Relaxed structures: MnFe8Pt3

In MnFe8Pt3, one Pt atom in 6 (next to 11 Fe and 1 Mn) was replaced by Ag, Au or Pb. All runs used one cell of 24 atoms, in which the atoms and the lattice relaxed.

MnFe8Pt3 (P2/m), spin-polarized, not the ground state, relaxed in PBEsol:
{"group": "P2/m", "cell": {"a": 5.144, "b": 3.78, "c": 8.122, "beta": 108.4}, "sites": [["Fe", "1f", 0, 0.5, 0.5], ["Fe", "1h", 0.5, 0.5, 0.5], ["Fe", "2m", 0.1669, 0, 0.334], ["Fe", "2n", 0.1601, 0.5, 0.829], ["Fe", "2n", 0.3309, 0.5, 0.171], ["Mn", "1d", 0.5, 0, 0], ["Pt", "1a", 0, 0, 0], ["Pt", "2m", 0.333, 0, 0.6659]]}

Ag substituting for Pt (next to 11 Fe and 1 Mn) in MnFe8Pt3 (P2/m), 1 in 6, spin-polarized, not the ground state, relaxed in PBEsol:
24
Lattice="5.1486 -0.0101 3.791 -5.1486 0.0101 3.791 2.5895 -7.7247 0" pbc="T T T"
Fe 1.317 -6.405 1.895
Fe 3.846 -6.404 1.912
Fe -1.27 -3.858 1.888
Fe 1.31 -3.882 1.901
Fe 3.879 -3.868 1.903
Fe -1.266 -1.306 1.889
Fe 1.258 -1.323 1.902
Mn 0.002 -7.686 3.791
Mn 5.157 -7.727 3.791
Fe -2.557 -5.169 3.791
Pt -0.001 -5.121 3.791
Fe 2.586 -5.148 3.791
Pt 5.175 -5.141 3.791
Ag -2.565 -2.576 3.791
Fe 0.026 -2.571 3.791
Pt 2.582 -2.586 3.791
Fe 5.144 -2.587 3.791
Pt -5.14 -0.001 3.791
Pt -0.023 -0.006 3.791
Fe 1.317 -6.405 5.687
Fe 3.846 -6.404 5.67
Fe 1.31 -3.882 5.681
Fe -1.266 -1.306 5.693
Fe 1.258 -1.323 5.68

Ag substituting for Pt (next to 11 Fe and 1 Mn) in MnFe8Pt3 (P2/m), 1 in 6, spin-polarized, not the ground state, relaxed in r2SCAN:
24
Lattice="5.2325 0.0101 3.91 -5.2325 -0.0101 3.91 2.6012 -7.8339 0" pbc="T T T"
Fe -1.084 -3.815 1.948
Fe -1.386 -1.293 1.941
Fe 1.22 -6.533 1.959
Fe 3.77 -6.431 1.971
Fe 1.526 -4.032 1.971
Fe 1.162 -1.411 1.958
Mn -0.231 -7.81 3.91
Mn 5.005 -7.815 3.91
Fe -2.504 -5.263 3.91
Pt 0.061 -5.203 3.91
Fe 2.723 -5.219 3.91
Pt 5.332 -5.194 3.91
Ag -2.557 -2.629 3.91
Fe 0.098 -2.605 3.91
Pt 2.68 -2.606 3.91
Fe 5.297 -2.611 3.91
Pt -0.183 -0.02 3.91
Pt 5.08 0.001 3.91
Fe 3.77 -6.431 5.849
Fe 1.526 -4.032 5.849
Fe 1.22 -6.533 5.86
Fe -1.084 -3.815 5.872
Fe 1.162 -1.411 5.862
Fe -1.386 -1.293 5.879

Au substituting for Pt (next to 11 Fe and 1 Mn) in MnFe8Pt3 (P2/m), 1 in 6, spin-polarized, not the ground state, relaxed in PBEsol:
24
Lattice="5.1437 0.0274 3.8163 -5.1437 -0.0274 3.8163 2.5309 -7.6935 0" pbc="T T T"
Fe 1.211 -6.419 1.909
Fe 3.733 -6.331 1.918
Fe 1.408 -3.942 1.914
Fe -1.16 -3.783 1.898
Fe -1.334 -1.273 1.899
Fe 1.177 -1.349 1.911
Mn -0.176 -7.677 3.816
Fe -2.521 -5.18 3.816
Pt 0.017 -5.118 3.816
Fe 2.618 -5.12 3.816
Pt 5.173 -5.107 3.816
Au -2.548 -2.59 3.816
Fe 0.061 -2.562 3.816
Pt 2.596 -2.562 3.816
Fe 5.166 -2.549 3.816
Pt -0.106 -0.001 3.816
Mn 2.439 0.011 3.816
Pt 5.051 0.022 3.816
Fe 1.211 -6.419 5.724
Fe 3.733 -6.331 5.715
Fe 1.408 -3.942 5.718
Fe -1.16 -3.783 5.734
Fe -1.334 -1.273 5.734
Fe 1.177 -1.349 5.722

Au substituting for Pt (next to 11 Fe and 1 Mn) in MnFe8Pt3 (P2/m), 1 in 6, spin-polarized, not the ground state, relaxed in r2SCAN:
24
Lattice="5.2344 0.0187 3.9042 -5.2344 -0.0187 3.9042 2.5892 -7.8434 0" pbc="T T T"
Fe -1.089 -3.826 1.947
Fe -1.387 -1.293 1.939
Fe 1.211 -6.545 1.955
Fe 3.764 -6.434 1.961
Fe 1.517 -4.039 1.967
Fe 1.152 -1.409 1.957
Mn -0.239 -7.827 3.904
Mn 4.996 -7.829 3.904
Fe -2.519 -5.271 3.904
Pt 0.059 -5.222 3.904
Fe 2.713 -5.221 3.904
Pt 5.314 -5.208 3.904
Au -2.565 -2.634 3.904
Fe 0.096 -2.612 3.904
Pt 2.677 -2.609 3.904
Fe 5.291 -2.61 3.904
Pt -0.17 -0.003 3.904
Pt 5.079 0.015 3.904
Fe 3.764 -6.434 5.847
Fe 1.517 -4.039 5.842
Fe 1.211 -6.545 5.853
Fe -1.089 -3.826 5.862
Fe 1.152 -1.409 5.851
Fe -1.387 -1.293 5.869

Pb substituting for Pt (next to 11 Fe and 1 Mn) in MnFe8Pt3 (P2/m), 1 in 6, spin-polarized, not the ground state, relaxed in PBEsol:
24
Lattice="5.1852 -0.0036 3.7836 -5.1852 0.0036 3.7836 2.598 -7.7804 0" pbc="T T T"
Fe 3.895 -6.469 1.92
Fe 1.349 -6.43 1.89
Fe 3.83 -3.981 1.929
Fe 1.209 -3.879 1.93
Fe -1.206 -1.331 1.864
Fe 1.305 -1.27 1.933
Pt 2.62 -7.768 3.784
Mn 5.267 -7.777 3.784
Mn 0.064 -7.697 3.784
Fe -2.629 -5.265 3.784
Pt -0.053 -5.154 3.784
Fe 2.544 -5.187 3.784
Pt 5.182 -5.18 3.784
Pb -2.606 -2.605 3.784
Fe 0.033 -2.568 3.784
Pt 2.584 -2.608 3.784
Fe 5.118 -2.6 3.784
Pt -5.113 -0.015 3.784
Fe 3.895 -6.469 5.647
Fe 3.83 -3.981 5.638
Fe 1.209 -3.879 5.637
Fe 1.305 -1.27 5.635
Fe 1.349 -6.43 5.677
Fe -1.206 -1.331 5.703

Pb substituting for Pt (next to 11 Fe and 1 Mn) in MnFe8Pt3 (P2/m), 1 in 6, spin-polarized, not the ground state, relaxed in r2SCAN:
24
Lattice="5.2759 -0.0189 3.9273 -5.2759 0.0189 3.9273 2.6664 -7.9071 0" pbc="T T T"
Fe -1.147 -1.401 1.939
Fe 4.06 -6.599 2.003
Fe 1.492 -6.485 1.96
Fe 3.743 -4.136 2.022
Fe 1.062 -3.854 2.017
Fe 1.377 -1.271 2.02
Pt 2.788 -7.893 3.927
Mn 5.532 -7.899 3.927
Mn 0.231 -7.802 3.927
Fe -2.716 -5.357 3.927
Fe 2.544 -5.268 3.927
Pt 5.259 -5.266 3.927
Pt -0.096 -5.237 3.927
Fe 5.143 -2.653 3.927
Pb -2.692 -2.647 3.927
Fe -0.019 -2.625 3.927
Pt 2.589 -2.637 3.927
Pt -5.078 -0.016 3.927
Fe 3.743 -4.136 5.832
Fe 1.062 -3.854 5.838
Fe 1.377 -1.271 5.834
Fe 4.06 -6.599 5.852
Fe 1.492 -6.485 5.894
Fe -1.147 -1.401 5.915
